Crystal record: SrZnSb2 (I4/mmm)

The starting structure is a calculated one from the Alexandria database (agm002193927).

How was it computed?
Our DFT code relaxed the cell in r2SCAN, with our DFT code's soft PAW datasets, plane waves to 500 eV, Gaussian smearing of 0.02 eV. A copy was also relaxed with PBEsol (our DFT code) and the machine-learned potential PET-OMat-S.

Computing times, on virtual CPUs of a shared AMD EPYC server
Method | k-points | One run
r2SCAN (our DFT code) | 6×6×6 | 56 s on 1 CPU
r2SCAN (VASP) | 6×6×6 | not given
PBEsol (our DFT code) | 6×6×6 | 32 s on 1 CPU
r2SCAN+D3(BJ)+SOC (our DFT code) | 6×6×6 | 44 s on 2 CPUs
HSE06 (our DFT code) | 4×4×4 | 49 s on 2 CPUs
HSE06 (VASP) | 3×3×3 | not given
PET-OMat-S | n/a | under 1 s on 1 CPU
One run is the wall time to compute the 8-atom cell from scratch, at fixed geometry with those k-points, plus any analysis of its bands, orbitals and charges, which differs between methods. Semilocal runs correct the energies, forces and stresses of HSE06 (our DFT code) for a coarse k-mesh, and a single run's time leaves them out.

Where are the atoms?
The crystal is tetragonal (I4/mmm). Its primitive cell in extended XYZ format, in Å:
8
Lattice="0 -4.3955 0 -4.3955 0 0 2.1977 -2.1977 -11.5981" pbc="T T T"
Zn -2.198 -4.395 -5.799
Zn 0 -2.198 -5.799
Sr -2.198 -2.198 -8.954
Sr 0 -4.395 -2.644
Sb 0 -2.198 0
Sb -2.198 0 0
Sb -2.198 -2.198 -4.138
Sb 0 -4.395 -7.46

Sr has 8 Sb at 3.44 to 3.45 Å; Zn has 4 Sb at 2.75 Å.

What is known of its stability?
At 0 K, PBEsol finds no imaginary vibration at the zone centre, though PET-OMat-S finds it unstable, with imaginary vibration at the zone centre (down to 85i cm⁻¹).

What does the calculation predict?
Property | r2SCAN | PBEsol | PET-OMat-S
Formation energy (eV/atom) | −0.683 | −0.578 | −0.552
Volume per atom (Å³) | 28.01 | 26.67 | 28.40
Bulk modulus (GPa) | n/a | 43 | 36
Shear modulus (GPa) | n/a | 24 | 19
Debye temperature from elasticity (K) | n/a | 219 | 197
Highest TO phonon at Γ (cm⁻¹) | n/a | 185 | 176

It has no band gap in r2SCAN. It has none in HSE06 either.